Crystal record: Hf2VTa6C6 (Immm)

This crystal was built from HfTa2C2 (Immm) by replacing 33.3% of the Hf by V in an ordered pattern.

How was it computed?
Structure relaxed by r2SCAN in the program VASP. Relaxed separately: PBEsol (VASP) and the machine-learned potential PET-OMat-S.

Computing times, on virtual CPUs of a shared Intel Xeon server
Method | k-points | One run
r2SCAN (VASP) | 8×8×8 | not given
r2SCAN (GPAW) | 8×8×8 | 25 min on 8 CPUs
PBEsol (VASP) | 8×8×8 | not given
MS-PBEl (VASP) | 8×8×8 | not given
PET-OMat-S | n/a | under 1 s on 1 CPU
One run is the wall time to compute the 15-atom cell from scratch, at fixed geometry with those k-points, plus any analysis of its bands, orbitals and charges, which differs between methods.

r2SCAN tends to overstate a metal's moments. The formation energy's elemental references include diamond-cubic C. The density of states is a broadened average over interpolated bands, and can be 20% or more from the value at the Fermi level itself. The spins were started parallel, and another order may lie lower.

Where are the atoms?
data_Hf2VTa6C6
_symmetry_space_group_name_H-M 'Immm'
_symmetry_Int_Tables_number 71
_cell_length_a 4.366
_cell_length_b 9.51
_cell_length_c 9.545
_cell_angle_alpha 90
_cell_angle_beta 90
_cell_angle_gamma 90
loop_
_atom_site_label
_atom_site_fract_x
_atom_site_fract_y
_atom_site_fract_z
C1 0 0.5 0.1693
C2 0 0.1629 0.1643
V1 0 0 0
Hf1 0 0.3315 0
Ta1 0 0.3345 0.3223
Ta2 0 0 0.3155

What does the calculation predict?
Property | r2SCAN | PBEsol | PET-OMat-S
Formation energy (eV/atom) | −0.715 | −0.653 | −0.637
Spin moment per atom (μB) | 0.05 | 0.03 | n/a
Volume per atom (Å³) | 13.21 | 12.96 | 13.28
Bulk modulus (GPa) | n/a | n/a | 219
Density of states within 0.4 eV of E_F (states/eV per atom) | 0.35 | 0.40 | n/a

It has no band gap in r2SCAN.

What is known of its stability?
At 0 K, PET-OMat-S finds no imaginary vibration in a supercell of 30 atoms. Its r2SCAN energy of mixing from HfTa2C2 and VTa2C2 in the Immm structure is +34 meV/atom.